Li5BrI4 (I4/mmm)

This crystal was derived from Na5BrI4 (I4/mmm) by replacing Na by Li.

Method
Structure relaxed by r2SCAN in our DFT code. Also run on that structure: the hybrid LC-ωPBE (VASP). Relaxed separately: PBEsol (our DFT code) and the machine-learned potential PET-MAD-S 1.6.

Computing times, on virtual CPUs of a shared AMD EPYC server
Method | k-points | One run
r2SCAN (our DFT code) | 7×7×7 | 78 s on 1 CPU
PBEsol (our DFT code) | 7×7×7 | 52 s on 1 CPU
mBEEF (VASP) | 7×7×7 | not given
rSCAN (VASP) | 7×7×7 | not given
LC-ωPBE (VASP) | 4×4×4 | not given
HSE06 (our DFT code) | 4×4×4 | 47 s on 2 CPUs
PET-MAD-S 1.6 | n/a | under 1 s on 1 CPU
One run is the wall time to compute the 10-atom cell from scratch, at fixed geometry with those k-points, plus any analysis of its bands, orbitals and charges, which differs between methods.

Spin-orbit coupling is left out of the properties listed below, though the crystal holds I. The formation energy's elemental references include the Br2 molecule and the I2 molecule. LC-ωPBE is a long-range-corrected hybrid that was made for molecules, and leaves out a solid's screening. LC-ωPBE typically makes a semiconductor's gap 4.5 eV too wide.

Structure
Tetragonal, I4/mmm (No. 139), with a = 4.195 Å, c = 29.681 Å
Li 2a (0, 0, 0), 4e (0, 0, 0.2014), 4e (0, 0, 0.4096)
Br 2b (0, 0, 1/2)
I 4e (0, 0, 0.0961), 4e (0, 0, 0.3017)

Properties
Property | Method and value
Band gap (eV) | r2SCAN gives 5.06, PBEsol gives 4.27, LC-ωPBE gives 10.75
Formation energy (eV/atom) | r2SCAN gives −1.545, PBEsol gives −1.429, PET-MAD-S 1.6 gives −1.564
Volume per atom (Å³) | r2SCAN gives 26.12, PBEsol gives 24.67, PET-MAD-S 1.6 gives 25.76
Bulk modulus (GPa) | PBEsol gives 23, PET-MAD-S 1.6 gives 21
Harmonic-mean electron mass (m_e) | r2SCAN gives 0.346, PBEsol gives 0.319
Mean electronic permittivity | r2SCAN gives 3.67, PBEsol gives 4.18
Shear modulus (GPa) | PBEsol gives 15, PET-MAD-S 1.6 gives 14
Debye temperature from elasticity (K) | PBEsol gives 215, PET-MAD-S 1.6 gives 208

In r2SCAN the gap is nearly direct; the valence edge is mainly I p; the conduction edge is mainly Li s and I s.

Stability
At 0 K, r2SCAN finds it unstable, with imaginary vibration at the zone centre (down to 106i cm⁻¹).